Relaxed structures: YRu2Si2

In YRu2Si2, every Ru atom was replaced by Pd or Os. Each began in the structure of YRu2Si2, and the atoms and the lattice relaxed within its symmetry.

YRu2Si2 (I4/mmm), relaxed in PBE (Quantum ESPRESSO):
{"group": "I4/mmm", "cell": {"a": 4.175, "c": 9.597}, "sites": [["Ru", "4d", 0, 0.5, 0.25], ["Si", "4e", 0, 0, 0.3685], ["Y", "2a", 0, 0, 0]]}
